Relaxed structures from a DFT study of Sn on Si's site in Si (Fd-3m); neutral

They can include metastable forms, forms that only their symmetry keeps from distorting, and reference structures, such as a clean host or a free molecule. Many lattices were held, and may come from another functional.

A supercell with the defect (63 Si and 1 Sn atoms), relaxed in r2SCAN:
64
Lattice="0 0 10.8796 0 -10.8796 0 10.8796 0 0" pbc="T T T"
Sn 0.681 -10.2 0.679
Si 6.121 -10.2 0.679
Si 3.428 -7.453 0.678
Si 8.813 -7.453 0.681
Si 0.681 -4.761 0.679
Si 6.121 -4.761 0.679
Si 3.428 -2.068 0.681
Si 8.814 -2.068 0.678
Si 4.76 -8.84 2.04
Si 2.038 -6.118 2.04
Si 7.465 -6.105 2.041
Si 4.773 -3.413 2.041
Si 10.2 -3.4 2.04
Si 7.478 -0.678 2.04
Si 10.102 -8.742 2.138
Si 2.136 -0.776 2.138
Si 3.428 -10.202 3.426
Si 8.813 -10.199 3.426
Si 0.679 -7.453 3.426
Si 6.119 -7.48 3.399
Si 3.401 -4.762 3.399
Si 8.84 -4.759 3.399
Si 0.682 -2.068 3.426
Si 6.122 -2.041 3.399
Si 2.038 -8.84 4.761
Si 7.465 -8.838 4.775
Si 4.758 -6.12 4.76
Si 10.198 -6.105 4.775
Si 2.04 -3.413 4.775
Si 7.48 -3.398 4.76
Si 4.773 -0.68 4.775
Si 10.2 -0.678 4.761
Si 0.681 -10.2 6.119
Si 6.121 -10.2 6.119
Si 3.401 -7.48 6.117
Si 8.84 -7.48 6.12
Si 0.681 -4.761 6.119
Si 6.121 -4.761 6.119
Si 3.401 -2.041 6.12
Si 8.84 -2.041 6.117
Si 4.773 -8.838 7.467
Si 10.2 -8.84 7.48
Si 2.04 -6.105 7.467
Si 7.48 -6.12 7.481
Si 4.758 -3.398 7.481
Si 10.198 -3.413 7.467
Si 2.038 -0.678 7.48
Si 7.465 -0.68 7.467
Si 3.428 -10.199 8.812
Si 8.813 -10.202 8.812
Si 0.682 -7.453 8.812
Si 6.122 -7.48 8.839
Si 3.401 -4.759 8.839
Si 8.84 -4.762 8.839
Si 0.679 -2.068 8.812
Si 6.119 -2.041 8.839
Si 2.136 -8.742 10.104
Si 10.102 -0.776 10.104
Si 7.478 -8.84 10.202
Si 4.773 -6.105 10.2
Si 10.2 -6.118 10.202
Si 2.038 -3.4 10.202
Si 7.465 -3.413 10.2
Si 4.76 -0.678 10.202

A supercell with the defect (215 Si and 1 Sn atoms), relaxed in r2SCAN:
216
Lattice="0 0 16.3194 0 -16.3194 0 16.3194 0 0" pbc="T T T"
Sn 0.679 -15.639 0.681
Si 6.124 -15.64 0.68
Si 11.556 -15.64 0.68
Si 3.433 -12.887 0.677
Si 8.84 -12.919 0.68
Si 14.247 -12.887 0.682
Si 0.68 -10.196 0.68
Si 6.135 -10.185 0.681
Si 11.545 -10.185 0.679
Si 3.401 -7.48 0.68
Si 8.84 -7.48 0.68
Si 14.278 -7.48 0.68
Si 0.68 -4.764 0.68
Si 6.134 -4.774 0.679
Si 11.545 -4.775 0.681
Si 3.432 -2.072 0.681
Si 14.247 -2.073 0.677
Si 8.84 -2.041 0.68
Si 4.762 -14.281 2.038
Si 10.198 -14.278 2.041
Si 2.038 -11.557 2.038
Si 7.481 -11.558 2.041
Si 12.896 -11.536 2.042
Si 4.761 -8.838 2.041
Si 10.193 -8.833 2.042
Si 15.638 -8.838 2.041
Si 2.041 -6.121 2.041
Si 7.486 -6.126 2.042
Si 12.918 -6.121 2.041
Si 4.783 -3.423 2.041
Si 10.198 -3.401 2.041
Si 15.641 -3.402 2.038
Si 7.481 -0.681 2.041
Si 12.917 -0.678 2.038
Si 15.537 -14.177 2.143
Si 2.141 -0.781 2.14
Si 3.433 -15.643 3.432
Si 8.84 -15.64 3.401
Si 14.247 -15.637 3.432
Si 0.678 -12.887 3.432
Si 6.12 -12.92 3.399
Si 11.556 -12.917 3.402
Si 3.4 -10.2 3.399
Si 8.839 -10.199 3.401
Si 14.277 -10.196 3.402
Si 0.68 -7.48 3.401
Si 6.121 -7.481 3.401
Si 11.559 -7.479 3.401
Si 3.403 -4.764 3.402
Si 8.841 -4.761 3.401
Si 14.28 -4.76 3.399
Si 0.683 -2.073 3.432
Si 6.124 -2.043 3.402
Si 11.56 -2.04 3.399
Si 2.038 -14.281 4.763
Si 7.481 -14.279 4.762
Si 12.896 -14.278 4.783
Si 4.759 -11.56 4.76
Si 10.197 -11.557 4.762
Si 15.638 -11.536 4.783
Si 2.04 -8.838 4.762
Si 7.479 -8.84 4.761
Si 12.917 -8.837 4.762
Si 4.762 -6.122 4.762
Si 10.2 -6.119 4.761
Si 15.639 -6.121 4.762
Si 2.041 -3.423 4.784
Si 7.482 -3.402 4.762
Si 12.92 -3.399 4.759
Si 4.783 -0.681 4.784
Si 10.198 -0.68 4.762
Si 15.641 -0.678 4.762
Si 0.68 -15.64 6.124
Si 6.135 -15.639 6.134
Si 11.545 -15.64 6.134
Si 3.4 -12.92 6.12
Si 8.839 -12.918 6.121
Si 14.277 -12.917 6.124
Si 0.681 -10.185 6.134
Si 6.12 -10.2 6.119
Si 11.559 -10.199 6.12
Si 3.402 -7.481 6.121
Si 8.84 -7.48 6.12
Si 14.278 -7.479 6.121
Si 0.679 -4.775 6.134
Si 6.121 -4.761 6.12
Si 11.56 -4.76 6.119
Si 3.403 -2.043 6.124
Si 8.841 -2.042 6.12
Si 14.28 -2.04 6.12
Si 4.761 -14.279 7.481
Si 10.193 -14.277 7.487
Si 15.638 -14.278 7.482
Si 2.04 -11.558 7.481
Si 7.479 -11.558 7.48
Si 12.917 -11.557 7.482
Si 4.761 -8.84 7.48
Si 10.199 -8.839 7.48
Si 15.637 -8.833 7.487
Si 2.042 -6.126 7.487
Si 7.48 -6.12 7.48
Si 12.918 -6.119 7.48
Si 4.762 -3.402 7.482
Si 10.2 -3.401 7.48
Si 15.639 -3.401 7.481
Si 2.041 -0.681 7.482
Si 7.486 -0.682 7.487
Si 12.918 -0.68 7.481
Si 3.401 -15.64 8.839
Si 8.84 -15.639 8.839
Si 14.278 -15.64 8.839
Si 0.68 -12.919 8.839
Si 6.121 -12.918 8.839
Si 11.559 -12.918 8.84
Si 3.402 -10.199 8.839
Si 8.84 -10.199 8.839
Si 14.278 -10.199 8.84
Si 0.68 -7.48 8.839
Si 6.12 -7.48 8.839
Si 11.559 -7.48 8.839
Si 3.402 -4.761 8.84
Si 8.84 -4.761 8.839
Si 14.278 -4.761 8.839
Si 0.68 -2.041 8.839
Si 6.121 -2.042 8.84
Si 11.559 -2.042 8.839
Si 2.041 -14.278 10.198
Si 7.486 -14.277 10.193
Si 12.918 -14.279 10.198
Si 4.762 -11.557 10.198
Si 10.2 -11.558 10.2
Si 15.639 -11.558 10.198
Si 2.042 -8.833 10.193
Si 7.48 -8.839 10.199
Si 12.918 -8.84 10.2
Si 4.761 -6.119 10.2
Si 10.199 -6.12 10.199
Si 15.637 -6.126 10.193
Si 2.04 -3.401 10.199
Si 7.479 -3.401 10.2
Si 12.917 -3.402 10.198
Si 4.761 -0.68 10.199
Si 10.193 -0.682 10.193
Si 15.638 -0.681 10.198
Si 6.134 -15.64 11.545
Si 11.545 -15.639 11.545
Si 0.679 -10.185 11.545
Si 0.681 -4.774 11.545
Si 0.68 -15.64 11.555
Si 3.403 -12.917 11.555
Si 8.841 -12.918 11.558
Si 14.28 -12.92 11.559
Si 6.121 -10.199 11.559
Si 11.56 -10.2 11.56
Si 3.402 -7.479 11.558
Si 8.84 -7.48 11.559
Si 14.278 -7.481 11.558
Si 6.12 -4.76 11.56
Si 11.559 -4.761 11.559
Si 3.4 -2.04 11.559
Si 8.839 -2.042 11.558
Si 14.277 -2.043 11.555
Si 4.783 -14.278 12.897
Si 10.198 -14.279 12.918
Si 15.641 -14.281 12.917
Si 7.482 -11.557 12.918
Si 12.92 -11.56 12.92
Si 2.041 -11.536 12.896
Si 4.762 -8.837 12.918
Si 10.2 -8.84 12.919
Si 15.639 -8.838 12.918
Si 2.04 -6.121 12.918
Si 7.479 -6.119 12.919
Si 12.917 -6.122 12.918
Si 4.759 -3.399 12.92
Si 10.197 -3.402 12.918
Si 15.638 -3.423 12.897
Si 2.038 -0.678 12.917
Si 7.481 -0.68 12.918
Si 12.896 -0.681 12.896
Si 3.432 -15.638 14.247
Si 14.247 -15.643 14.247
Si 0.683 -12.887 14.247
Si 0.679 -2.072 14.247
Si 8.84 -15.64 14.278
Si 6.124 -12.917 14.277
Si 11.56 -12.92 14.279
Si 3.403 -10.196 14.277
Si 8.841 -10.199 14.277
Si 14.28 -10.2 14.279
Si 0.68 -7.48 14.278
Si 6.121 -7.479 14.278
Si 11.559 -7.481 14.277
Si 3.4 -4.761 14.279
Si 8.839 -4.761 14.278
Si 14.277 -4.764 14.277
Si 6.12 -2.04 14.279
Si 11.555 -2.043 14.277
Si 2.141 -14.179 15.539
Si 15.539 -0.781 15.539
Si 7.481 -14.278 15.638
Si 12.917 -14.281 15.641
Si 10.198 -11.558 15.639
Si 15.641 -11.557 15.641
Si 4.783 -11.536 15.638
Si 2.041 -8.838 15.638
Si 7.486 -8.833 15.638
Si 12.918 -8.838 15.639
Si 4.761 -6.121 15.639
Si 10.193 -6.126 15.638
Si 15.638 -6.121 15.638
Si 2.038 -3.402 15.641
Si 7.481 -3.401 15.639
Si 12.896 -3.423 15.638
Si 4.762 -0.678 15.641
Si 10.198 -0.681 15.638

A supercell with the defect (63 Si and 1 Sn atoms), relaxed in HSE06 with r2SCAN's correction to the forces for the k-mesh:
64
Lattice="0 0 10.8634 0 -10.8634 0 10.8634 0 0" pbc="T T T"
Sn 0.68 -10.186 0.678
Si 6.112 -10.185 0.678
Si 3.423 -7.442 0.677
Si 8.8 -7.442 0.679
Si 0.68 -4.754 0.678
Si 6.112 -4.754 0.678
Si 3.423 -2.065 0.679
Si 8.8 -2.065 0.677
Si 4.753 -8.827 2.037
Si 2.035 -6.109 2.037
Si 7.454 -6.096 2.038
Si 4.766 -3.408 2.039
Si 10.185 -3.395 2.037
Si 7.467 -0.677 2.037
Si 10.087 -8.729 2.134
Si 2.132 -0.774 2.135
Si 3.423 -10.187 3.421
Si 8.8 -10.184 3.421
Si 6.11 -7.47 3.394
Si 0.679 -7.442 3.421
Si 3.396 -4.755 3.394
Si 8.827 -4.752 3.394
Si 0.681 -2.065 3.421
Si 6.113 -2.038 3.394
Si 2.035 -8.827 4.755
Si 7.454 -8.825 4.768
Si 4.751 -6.11 4.753
Si 10.183 -6.096 4.768
Si 2.037 -3.408 4.768
Si 7.468 -3.393 4.753
Si 4.766 -0.679 4.768
Si 10.185 -0.677 4.755
Si 0.68 -10.185 6.11
Si 6.112 -10.186 6.11
Si 3.396 -7.469 6.108
Si 8.827 -7.47 6.111
Si 0.68 -4.754 6.11
Si 6.112 -4.754 6.11
Si 3.396 -2.038 6.111
Si 8.827 -2.038 6.108
Si 4.766 -8.825 7.456
Si 10.185 -8.827 7.469
Si 2.037 -6.096 7.456
Si 7.468 -6.11 7.47
Si 4.751 -3.393 7.47
Si 10.183 -3.408 7.456
Si 2.034 -0.676 7.469
Si 7.454 -0.679 7.456
Si 3.423 -10.184 8.798
Si 8.8 -10.187 8.798
Si 6.113 -7.469 8.825
Si 0.681 -7.442 8.798
Si 3.396 -4.752 8.826
Si 8.827 -4.755 8.825
Si 0.678 -2.065 8.798
Si 6.11 -2.038 8.826
Si 2.132 -8.729 10.089
Si 10.087 -0.774 10.089
Si 7.467 -8.827 10.187
Si 4.766 -6.096 10.185
Si 10.185 -6.109 10.187
Si 2.034 -3.394 10.187
Si 7.454 -3.408 10.185
Si 4.752 -0.677 10.187

A supercell with the defect (63 Si and 1 Sn atoms), relaxed in PBEsol with r2SCAN's correction to the forces for the k-mesh:
64
Lattice="0 0 10.8716 0 -10.8716 0 10.8716 0 0" pbc="T T T"
Sn 0.68 -10.193 0.679
Si 6.116 -10.193 0.679
Si 3.426 -7.447 0.678
Si 8.807 -7.448 0.679
Si 0.68 -4.757 0.679
Si 6.116 -4.757 0.679
Si 3.426 -2.067 0.679
Si 8.806 -2.066 0.678
Si 4.756 -8.834 2.038
Si 2.036 -6.114 2.038
Si 7.459 -6.101 2.04
Si 4.769 -3.411 2.04
Si 10.193 -3.397 2.038
Si 7.473 -0.677 2.038
Si 10.094 -8.734 2.137
Si 2.135 -0.776 2.136
Si 3.426 -10.193 3.424
Si 8.807 -10.193 3.424
Si 6.115 -7.475 3.396
Si 0.68 -7.448 3.424
Si 3.398 -4.759 3.396
Si 8.834 -4.756 3.396
Si 0.681 -2.067 3.424
Si 6.117 -2.039 3.396
Si 2.036 -8.834 4.758
Si 7.46 -8.831 4.771
Si 4.755 -6.115 4.756
Si 10.19 -6.101 4.771
Si 2.038 -3.411 4.771
Si 7.474 -3.396 4.756
Si 4.769 -0.679 4.771
Si 10.193 -0.677 4.758
Si 0.68 -10.193 6.115
Si 6.116 -10.193 6.114
Si 3.398 -7.475 6.113
Si 8.834 -7.475 6.116
Si 0.68 -4.757 6.114
Si 6.116 -4.757 6.114
Si 3.398 -2.039 6.116
Si 8.834 -2.039 6.113
Si 4.769 -8.832 7.461
Si 10.193 -8.834 7.475
Si 2.038 -6.1 7.461
Si 7.474 -6.115 7.476
Si 4.755 -3.396 7.476
Si 10.19 -3.41 7.461
Si 2.036 -0.677 7.474
Si 7.459 -0.679 7.461
Si 3.426 -10.193 8.805
Si 8.806 -10.193 8.805
Si 6.117 -7.475 8.832
Si 0.681 -7.447 8.805
Si 3.398 -4.756 8.832
Si 8.834 -4.759 8.832
Si 0.68 -2.067 8.805
Si 6.115 -2.039 8.832
Si 2.135 -8.735 10.096
Si 10.094 -0.776 10.096
Si 7.473 -8.834 10.194
Si 4.769 -6.1 10.192
Si 10.193 -6.114 10.194
Si 2.036 -3.397 10.194
Si 7.459 -3.41 10.192
Si 4.756 -0.677 10.194
